Relaxed structures: Cd2HgSeTe2

In Cd2HgSeTe2, one Te atom in 8 was replaced by P, As or Sb. All runs used one cell of 24 atoms, in which the atoms and the lattice relaxed.

P substituting for Te in Cd2HgSeTe2 (C2), 1 in 8, relaxed in r2SCAN:
24
Lattice="7.5657 -4.425 0.1869 -7.6002 -4.4837 -0.1976 -0.267 -4.4674 -10.2156" pbc="T T T"
Hg 3.523 -9.661 -10.07
Te -2.32 -7.692 -8.428
Te 1.547 -5.443 -8.392
Te 1.456 -9.873 -8.342
Te 5.379 -7.634 -8.281
Cd -5.663 -7.679 -6.85
Cd -1.887 -9.912 -6.677
Cd -1.75 -5.415 -6.746
Cd 2.045 -7.606 -6.644
Se -3.91 -8.819 -5.176
Se -3.841 -4.448 -5.164
Se -0.117 -6.696 -5.074
Se -0.124 -2.242 -5.048
Cd -6.015 -5.376 -3.698
Cd -2.353 -7.429 -3.479
Cd 1.638 -5.437 -3.533
Cd -2.069 -3.384 -3.375
P -1.982 -5.499 -1.859
Te 1.959 -3.222 -1.775
Te 1.972 -7.639 -1.729
Te 5.774 -5.395 -1.676
Hg -0.315 -6.845 -0.415
Hg -3.78 -5.332 -0.222
Hg -0.085 -2.941 -0.033

P substituting for Te in Cd2HgSeTe2 (C2), 1 in 8, relaxed in PBEsol:
24
Lattice="7.4419 -4.3887 0.1221 -7.4661 -4.4302 -0.1274 -0.1723 -4.4165 -9.9976" pbc="T T T"
Hg 3.567 -9.505 -9.899
Te -2.275 -7.626 -8.269
Te 1.534 -5.393 -8.252
Te 1.461 -9.772 -8.209
Te 5.319 -7.575 -8.185
Cd -5.496 -7.581 -6.669
Cd -1.669 -5.365 -6.603
Cd -1.782 -9.798 -6.533
Cd 2.077 -7.511 -6.519
Se -3.796 -8.766 -5.03
Se -0.081 -6.68 -4.968
Se -3.739 -4.44 -5.027
Se -0.083 -2.26 -4.946
Cd -5.896 -5.308 -3.552
Cd 1.62 -5.384 -3.455
Cd -2.292 -7.337 -3.378
Cd -2.02 -3.338 -3.267
P -1.884 -5.436 -1.779
Te 2.037 -7.57 -1.676
Te 5.764 -5.335 -1.683
Te 2 -3.198 -1.729
Hg -0.213 -6.715 -0.336
Hg -3.699 -5.267 -0.165
Hg -0.08 -2.859 -0.03

As substituting for Te in Cd2HgSeTe2 (C2), 1 in 8, relaxed in r2SCAN:
24
Lattice="7.5631 -4.4308 0.1941 -7.6003 -4.494 -0.2006 -0.2729 -4.4709 -10.2701" pbc="T T T"
Hg 3.509 -9.685 -10.133
Te -2.318 -7.695 -8.471
Te 1.471 -9.888 -8.372
Te 1.5 -5.446 -8.416
Te 5.321 -7.631 -8.3
Cd -5.655 -7.699 -6.895
Cd -1.73 -5.414 -6.798
Cd -1.872 -9.899 -6.724
Cd 2.016 -7.606 -6.671
Se -7.718 -6.711 -5.297
Se -3.917 -8.843 -5.209
Se -3.851 -4.454 -5.211
Se -0.126 -6.693 -5.097
Cd -6.015 -5.389 -3.724
Cd -2.354 -7.465 -3.512
Cd 1.607 -5.413 -3.548
Cd -2.117 -3.309 -3.473
Te 1.974 -7.643 -1.759
As -1.911 -5.471 -1.849
Te 1.966 -3.214 -1.784
Te 5.773 -5.396 -1.677
Hg -0.252 -7.024 -0.281
Hg -3.805 -5.321 -0.178
Hg -0.108 -3.032 -0.066

As substituting for Te in Cd2HgSeTe2 (C2), 1 in 8, relaxed in PBEsol:
24
Lattice="7.4287 -4.3899 0.1336 -7.4479 -4.4227 -0.1333 -0.1776 -4.4068 -10.0743" pbc="T T T"
Hg 3.555 -9.513 -9.978
Te 1.477 -9.767 -8.253
Te -2.269 -7.598 -8.326
Te 1.463 -5.39 -8.302
Te 5.248 -7.544 -8.216
Cd -5.476 -7.59 -6.734
Cd -1.638 -5.335 -6.669
Cd -1.751 -9.75 -6.588
Cd 2.046 -7.493 -6.561
Se -3.787 -8.76 -5.076
Se -3.74 -4.423 -5.09
Se -0.086 -6.652 -4.996
Se -0.072 -2.231 -5.005
Cd -5.878 -5.299 -3.589
Cd 1.597 -5.346 -3.474
Cd -2.286 -7.34 -3.414
Cd -2.073 -3.241 -3.374
As -1.793 -5.377 -1.76
Te 2.053 -7.554 -1.707
Te 5.767 -5.317 -1.678
Te 2.02 -3.18 -1.737
Hg -0.155 -6.904 -0.216
Hg -3.72 -5.239 -0.118
Hg -0.114 -2.992 -0.084

Sb substituting for Te in Cd2HgSeTe2 (C2), 1 in 8, relaxed in r2SCAN:
24
Lattice="7.5696 -4.453 0.2071 -7.6046 -4.5118 -0.2072 -0.2823 -4.4837 -10.3724" pbc="T T T"
Hg -4.136 -9.804 -10.419
Hg 3.513 -9.725 -10.241
Te -2.308 -7.699 -8.554
Te 1.497 -9.933 -8.455
Te 5.309 -7.672 -8.354
Te 1.409 -5.465 -8.441
Cd -5.673 -7.723 -6.965
Cd -1.86 -9.917 -6.843
Cd -1.742 -5.428 -6.847
Cd 1.972 -7.644 -6.731
Se -3.944 -8.92 -5.301
Se -0.147 -11.121 -5.178
Se 3.687 -8.896 -5.079
Se -0.138 -6.713 -5.136
Cd -6.012 -5.409 -3.753
Cd -2.348 -7.597 -3.614
Cd 1.599 -5.435 -3.569
Cd -2.173 -3.183 -3.627
Sb -1.868 -5.453 -1.856
Te 2.001 -7.679 -1.775
Te 1.981 -3.221 -1.814
Te 5.794 -5.406 -1.681
Hg -0.159 -7.202 -0.159
Hg -0.096 -3.102 -0.077

Sb substituting for Te in Cd2HgSeTe2 (C2), 1 in 8, relaxed in PBEsol:
24
Lattice="7.4245 -4.4217 0.1395 -7.4254 -4.423 -0.1335 -0.1683 -4.4159 -10.1781" pbc="T T T"
Hg -3.903 -9.645 -10.174
Hg 3.58 -9.552 -10.083
Te -2.233 -7.585 -8.407
Te 1.385 -5.403 -8.358
Te 1.518 -9.808 -8.34
Te 5.24 -7.588 -8.28
Cd -5.469 -7.6 -6.803
Cd -1.71 -9.755 -6.708
Cd -1.648 -5.336 -6.707
Cd 1.999 -7.523 -6.634
Se -3.792 -8.834 -5.174
Se -0.063 -11.016 -5.077
Se 3.666 -8.813 -5.029
Se -0.082 -6.653 -5.033
Cd -5.843 -5.3 -3.612
Cd -2.26 -7.469 -3.511
Cd 1.603 -5.364 -3.478
Cd -2.118 -3.115 -3.521
Sb -1.705 -5.349 -1.768
Te 2.061 -3.173 -1.76
Te 2.104 -7.587 -1.72
Te 5.792 -5.335 -1.677
Hg -0.063 -7.118 -0.112
Hg -0.089 -3.053 -0.093
